FeIr9Cu2 (P4/mmm)

This crystal was modelled from FePt9Cu2 (P4/mmm) by replacing Pt by Ir.

PBEsol: plane-wave DFT (VASP), gave the structure
PET-OMat-S: machine-learned potential, relaxed for itself
r2SCAN: meta-GGA DFT (VASP), at the PBEsol geometry

Computing times, on virtual CPUs of a shared AMD EPYC server
Method | k-points | One run
PBEsol (VASP) | 8×8×3 | not given
r2SCAN (VASP) | 8×8×3 | not given
PET-OMat-S | n/a | under 1 s on 1 CPU
PBEsol+DMFT (w2dynamics) | 10×10×4 | 29 min on 8 CPUs
One run is the wall time to compute the 12-atom cell from scratch, at fixed geometry with those k-points, plus any analysis of its bands, orbitals and charges, which differs between methods. DMFT's k-points and times are for primitive cells, which can have fewer atoms, and one run covers its bands and all the iterations of its loop.

The density of states is a broadened average over interpolated bands, and can be 20% or more from the value at the Fermi level itself. The spins were started parallel, and another order may lie lower.

The crystal is tetragonal (P4/mmm). Its primitive cell in POSCAR format:
FeIr9Cu2
1.0
3.7818 0 0
0 3.7818 0
0 0 11.3581
Fe Cu Ir
1 2 9
Direct
0 0 0
0 0 0.3332
0 0 0.6668
0.5 0.5 0
0 0.5 0.5
0.5 0 0.5
0.5 0.5 0.3326
0.5 0.5 0.6674
0 0.5 0.1637
0 0.5 0.8363
0.5 0 0.1637
0.5 0 0.8363

At 0 K, PET-OMat-S finds no imaginary vibration in a supercell of 48 atoms. In PBEsol it is unstable against its elements.

Property | PBEsol | PET-OMat-S | r2SCAN
Formation energy (eV/atom) | 0.140 | 0.120 | n/a
Spin moment per atom (μB) | 0.22 | n/a | 0.40
Volume per atom (Å³) | 13.54 | 13.94 | n/a
Bulk modulus (GPa) | n/a | 273 | n/a
Density of states within 0.4 eV of E_F (states/eV per atom) | 1.32 | n/a | 1.13

It has no band gap in PBEsol, and the states at the Fermi level are mainly Ir d. In Quantum ESPRESSO, PBEsol converged to another spin state. Dynamical mean-field theory (PBEsol+DMFT in w2dynamics; U = 9.4 eV and J = 0.98 eV on Cu d; U = 6.6 eV and J = 0.82 eV on Fe d) describes the paramagnet at 600 K. Such results depend on U and J. The paramagnet is a Fermi liquid. It has a mass enhancement of 1.1 and unscreened d moments of up to 0.9 μB.